Relaxed structures: Ba2WO5

In Ba2WO5, one W atom in 4 was replaced by Sc or Te. All runs used one cell of 32 atoms, in which the atoms and the lattice relaxed.

Sc substituting for W in Ba2WO5 (Pnma), 1 in 4, spin-polarized, relaxed in HSE06:
32
Lattice="0 -5.7443 0 -7.5896 0 0.093 0.145 0 -11.4949" pbc="T T T"
O -7.349 -2.809 -11.33
O -7.349 -0.063 -11.33
Sc -1.098 -4.308 -10.854
Ba -4.558 -4.308 -10.599
O -5.224 -1.436 -10.482
O -2.225 -5.609 -9.749
O -2.225 -3.007 -9.749
O -6.965 -4.308 -9.556
Ba -0.018 -1.436 -9.01
Ba -3.916 -1.436 -8.122
O -4.129 -4.308 -7.893
O -6.304 -5.681 -6.917
O -6.304 -2.935 -6.917
Ba -1.572 -4.308 -6.811
O -1.752 -1.436 -6.778
W -5.227 -4.308 -6.415
O -3.823 -2.857 -5.69
O -3.823 -0.015 -5.69
W -2.419 -1.436 -4.975
Ba -6.157 -1.436 -4.681
O -5.849 -4.308 -4.593
O -1.348 -2.817 -4.473
O -1.348 -0.055 -4.473
O -3.463 -1.436 -3.428
Ba -3.608 -4.308 -3.29
Ba -7.491 -4.308 -2.424
O -7.499 -1.436 -1.984
O -5.185 -2.813 -1.375
O -5.185 -0.059 -1.375
O -2.175 -4.308 -1.124
Ba -2.428 -1.436 -0.958
W -6.137 -1.436 -0.694

Sc substituting for W in Ba2WO5 (Pnma), 1 in 4, spin-polarized, relaxed in PBEsol:
32
Lattice="0 -5.7074 0 -7.4302 0 0.0359 0.056 0 -11.4235" pbc="T T T"
O -7.312 -2.803 -11.369
O -7.312 -0.051 -11.369
Sc -1.218 -4.281 -10.727
Ba -4.691 -4.281 -10.524
O -5.243 -1.427 -10.441
O -2.352 -2.822 -9.854
O -2.352 -0.031 -9.854
O -7.078 -4.281 -9.306
Ba -0.118 -1.427 -8.984
Ba -3.873 -1.427 -8.139
O -3.982 -4.281 -7.893
O -6.203 -5.654 -6.919
O -6.203 -2.907 -6.919
Ba -1.409 -4.281 -6.773
O -1.7 -1.427 -6.784
W -5.104 -4.281 -6.406
O -3.739 -2.845 -5.681
O -3.739 -0.009 -5.681
W -2.357 -1.427 -4.966
Ba -6.082 -1.427 -4.687
O -5.746 -4.281 -4.583
O -1.265 -2.812 -4.464
O -1.265 -0.042 -4.464
O -3.43 -1.427 -3.438
Ba -3.524 -4.281 -3.27
Ba -7.337 -4.281 -2.427
O -7.392 -1.427 -2.082
O -5.061 -2.811 -1.422
O -5.061 -0.043 -1.422
O -2.153 -4.281 -1.117
Ba -2.443 -1.427 -0.84
W -6.045 -1.427 -0.747

Sc substituting for W in Ba2WO5 (Pnma), 1 in 4, spin-polarized, relaxed in r2SCAN:
32
Lattice="0 -5.7518 0 -7.5292 0 0.0701 0.109 0 -11.511" pbc="T T T"
O -7.335 -2.816 -11.392
O -7.335 -0.06 -11.392
Sc -1.141 -4.314 -10.838
Ba -4.625 -4.314 -10.618
O -5.209 -1.438 -10.54
O -2.275 -5.687 -9.823
O -2.275 -2.94 -9.823
O -7.014 -4.314 -9.456
Ba -0.041 -1.438 -9.015
Ba -3.903 -1.438 -8.154
O -4.071 -4.314 -7.929
O -6.264 -5.69 -6.944
O -6.264 -2.938 -6.944
Ba -1.472 -4.314 -6.833
O -1.714 -1.438 -6.805
W -5.172 -4.314 -6.437
O -3.784 -2.864 -5.711
O -3.784 -0.012 -5.711
W -2.39 -1.438 -4.992
Ba -6.142 -1.438 -4.688
O -5.817 -4.314 -4.613
O -1.302 -2.823 -4.491
O -1.302 -0.053 -4.491
O -3.44 -1.438 -3.444
Ba -3.573 -4.314 -3.296
Ba -7.448 -4.314 -2.447
O -7.497 -1.438 -2.018
O -5.157 -2.82 -1.433
O -5.157 -0.056 -1.433
O -2.189 -4.314 -1.099
Ba -2.471 -1.438 -0.882
W -6.111 -1.438 -0.733

Sc substituting for W in Ba2WO5 (Pnma), 1 in 4, spin-polarized, relaxed in r2SCAN+D3(BJ):
32
Lattice="0 -5.7299 0 -7.4896 0 0.071 0.1102 0 -11.4601" pbc="T T T"
O -7.289 -2.806 -11.336
O -7.289 -0.059 -11.336
Sc -1.129 -4.297 -10.779
Ba -4.59 -4.297 -10.583
O -5.153 -1.432 -10.51
O -2.254 -5.666 -9.754
O -2.254 -2.928 -9.754
O -6.96 -4.297 -9.398
Ba -0.032 -1.432 -8.97
Ba -3.891 -1.432 -8.117
O -4.057 -4.297 -7.904
O -6.245 -5.672 -6.911
O -6.245 -2.923 -6.911
Ba -1.453 -4.297 -6.829
O -1.7 -1.432 -6.783
W -5.149 -4.297 -6.406
O -3.766 -2.853 -5.686
O -3.766 -0.012 -5.686
W -2.369 -1.432 -4.971
Ba -6.117 -1.432 -4.652
O -5.792 -4.297 -4.584
O -1.281 -2.817 -4.475
O -1.281 -0.048 -4.475
O -3.411 -1.432 -3.42
Ba -3.549 -4.297 -3.283
Ba -7.415 -4.297 -2.437
O 0.009 -1.432 -2.082
O -5.137 -2.813 -1.453
O -5.137 -0.052 -1.453
O -2.199 -4.297 -1.072
Ba -2.468 -1.432 -0.866
W -6.083 -1.432 -0.741

Te substituting for W in Ba2WO5 (Pnma), 1 in 4, relaxed in HSE06:
32
Lattice="0 -5.7416 0 -7.4553 0 0.0114 0.0178 0 -11.5236" pbc="T T T"
Te -1.231 -4.306 -10.809
Ba -4.886 -4.306 -10.555
O -5.441 -1.435 -10.497
O -2.383 -5.698 -10.218
O -2.383 -2.914 -10.218
O -0.205 -4.306 -9.231
Ba -0.179 -1.435 -9.053
Ba -3.863 -1.435 -8.234
O -3.977 -4.306 -7.984
O -6.142 -5.676 -7.01
O -6.142 -2.936 -7.01
Ba -1.362 -4.306 -6.762
O -1.706 -1.435 -6.812
W -5.066 -4.306 -6.489
O -3.722 -2.87 -5.754
O -3.722 0 -5.754
W -2.392 -1.435 -5.009
Ba -6.088 -1.435 -4.782
O -5.73 -4.306 -4.663
O -1.318 -2.805 -4.459
O -1.318 -0.066 -4.459
O -3.502 -1.435 -3.523
Ba -3.527 -4.306 -3.315
Ba -7.305 -4.306 -2.499
O -7.267 -1.435 -2.186
O -5.06 -2.803 -1.326
O -5.06 -0.068 -1.326
O -2.089 -4.306 -1.033
Ba -2.368 -1.435 -0.933
W -6.087 -1.435 -0.767
O -0.02 -5.695 -0.006
O -0.02 -2.918 -0.006

Te substituting for W in Ba2WO5 (Pnma), 1 in 4, relaxed in PBEsol:
32
Lattice="0 -5.7059 0 -7.3744 0 0.0148 0.0231 0 -11.4462" pbc="T T T"
Te -1.224 -4.279 -10.714
Ba -4.838 -4.279 -10.497
O -5.337 -1.426 -10.423
O -2.371 -5.691 -10.113
O -2.371 -2.868 -10.113
O -0.154 -4.279 -9.144
Ba -0.151 -1.426 -8.98
Ba -3.814 -1.426 -8.183
O -3.913 -4.279 -7.953
O -6.102 -5.659 -6.978
O -6.102 -2.9 -6.978
O -1.657 -1.426 -6.771
Ba -1.333 -4.279 -6.703
W -5.015 -4.279 -6.453
O -3.68 -2.853 -5.716
O -3.68 0 -5.716
W -2.361 -1.426 -4.966
Ba -6.042 -1.426 -4.746
O -5.688 -4.279 -4.622
O -1.278 -2.806 -4.409
O -1.278 -0.047 -4.409
O -3.486 -1.426 -3.476
Ba -3.491 -4.279 -3.283
Ba -7.226 -4.279 -2.481
O -7.212 -1.426 -2.2
O -4.982 -2.804 -1.345
O -4.982 -0.049 -1.345
O -2.108 -4.279 -1.024
Ba -2.358 -1.426 -0.931
W -6.02 -1.426 -0.773
O -0.008 -5.673 -0.013
O -0.008 -2.886 -0.013

Te substituting for W in Ba2WO5 (Pnma), 1 in 4, relaxed in r2SCAN:
32
Lattice="0 -5.7468 0 -7.429 0 0.014 0.0218 0 -11.5425" pbc="T T T"
Te -1.219 -4.31 -10.809
Ba -4.869 -4.31 -10.579
O -5.383 -1.437 -10.535
O -2.363 -5.711 -10.195
O -2.363 -2.909 -10.195
O -0.154 -4.31 -9.244
Ba -0.15 -1.437 -9.053
Ba -3.835 -1.437 -8.257
O -3.948 -4.31 -8.004
O -6.129 -5.687 -7.036
O -6.129 -2.933 -7.036
Ba -1.335 -4.31 -6.772
O -1.671 -1.437 -6.812
W -5.047 -4.31 -6.507
O -3.707 -2.873 -5.764
O -3.707 -0.001 -5.764
W -2.385 -1.437 -5.009
Ba -6.093 -1.437 -4.786
O -5.731 -4.31 -4.679
O -1.304 -2.813 -4.45
O -1.304 -0.061 -4.45
O -3.506 -1.437 -3.52
Ba -3.522 -4.31 -3.31
Ba -7.291 -4.31 -2.508
O -7.271 -1.437 -2.198
O -5.041 -2.811 -1.359
O -5.041 -0.063 -1.359
O -2.119 -4.31 -1.006
Ba -2.388 -1.437 -0.926
W -6.072 -1.437 -0.783
O -0.015 -5.702 -0.011
O -0.015 -2.918 -0.011

Te substituting for W in Ba2WO5 (Pnma), 1 in 4, relaxed in r2SCAN+D3(BJ):
32
Lattice="0 -5.7262 0 -7.3896 0 0.0144 0.0223 0 -11.5023" pbc="T T T"
Te -1.212 -4.295 -10.764
Ba -4.843 -4.295 -10.543
O -5.339 -1.432 -10.504
O -2.35 -5.694 -10.146
O -2.35 -2.895 -10.146
O -0.136 -4.295 -9.211
Ba -0.14 -1.432 -9.016
Ba -3.812 -1.432 -8.233
O -3.917 -4.295 -7.98
O -6.101 -5.671 -7.021
O -6.101 -2.918 -7.021
Ba -1.324 -4.295 -6.751
O -1.651 -1.432 -6.786
W -5.022 -4.295 -6.489
O -3.687 -2.862 -5.742
O -3.687 -0.001 -5.742
W -2.371 -1.432 -4.988
Ba -6.07 -1.432 -4.767
O -5.711 -4.295 -4.666
O -1.291 -2.807 -4.428
O -1.291 -0.056 -4.428
O -3.491 -1.432 -3.5
Ba -3.508 -4.295 -3.292
Ba -7.259 -4.295 -2.503
O -7.246 -1.432 -2.196
O -5.014 -2.805 -1.367
O -5.014 -0.058 -1.367
O -2.122 -4.295 -0.993
Ba -2.384 -1.432 -0.921
W -6.042 -1.432 -0.787
O -0.013 -5.683 -0.012
O -0.013 -2.906 -0.012
